Monoclinic Hf2TaWS4Se4 from first principles

This crystal was derived from HfTaS2Se2 (P2/m; itself made from HfSe2 by substitution) by replacing 50% of the Ta by V in an ordered pattern, then replacing V by W.

Method
Structure relaxed by r2SCAN+D3(BJ) in a DFT program. Relaxed separately: the hybrid HSE06+D3(BJ) and rVV10.

Computing times, on virtual CPUs of a shared AMD EPYC server
Method | k-points | One run
r2SCAN+D3(BJ) | 5×5×5 | 2 min on 1 CPU
rVV10 | 5×5×5 | 76 s on 1 CPU
r2SCAN+rVV10 | 5×5×5 | 77 s on 1 CPU
HSE06+D3(BJ) | 5×5×5 | 59 s on 8 CPUs
One run is the wall time to compute the 12-atom cell from scratch, at fixed geometry with those k-points, plus any analysis of its bands, orbitals and charges, which differs between methods.

The formation energy's elemental references include the S8 molecule. HSE06+D3(BJ): In tests on layered crystals, this functional made a layer's own lattice about 1% too small, and put the layers about 3% too close. HSE06+D3(BJ) tends to make a metal's bands too wide and its moments too large, so a GGA is often nearer to measurement. The density of states is a broadened average over interpolated bands, and can be 20% or more from the value at the Fermi level itself.

Properties
Formation energy (eV/atom): r2SCAN+D3(BJ) gives −1.187, HSE06+D3(BJ) gives −1.153, rVV10 gives −1.019
Volume per atom (Å³): r2SCAN+D3(BJ) gives 21.63, HSE06+D3(BJ) gives 20.10, rVV10 gives 22.25
Bulk modulus (GPa): rVV10 gives 42
Density of states within 0.4 eV of E_F (states/eV per atom): r2SCAN+D3(BJ) gives 0.44, HSE06+D3(BJ) gives 0.34, rVV10 gives 0.49
Shear modulus (GPa): rVV10 gives 27
Highest phonon at Γ (cm⁻¹): r2SCAN+D3(BJ) gives 340, rVV10 gives 320

It has no band gap in r2SCAN+D3(BJ). It has none in HSE06+D3(BJ) either.

Stability
At 0 K, r2SCAN+D3(BJ) finds no imaginary vibration at the zone centre.

Structure
data_Hf2TaWS4Se4
_symmetry_space_group_name_H-M 'C2/m'
_symmetry_Int_Tables_number 12
_cell_length_a 12.19
_cell_length_b 6.986
_cell_length_c 8.578
_cell_angle_alpha 90
_cell_angle_beta 134.72
_cell_angle_gamma 90
loop_
_atom_site_label
_atom_site_fract_x
_atom_site_fract_y
_atom_site_fract_z
S1 0.4628 0.2522 0.162
Se1 0.2955 0 0.3192
Se2 0.2028 0 0.6784
Hf1 0.25 0.25 0.5
W1 0 0 0
Ta1 0 0.5 0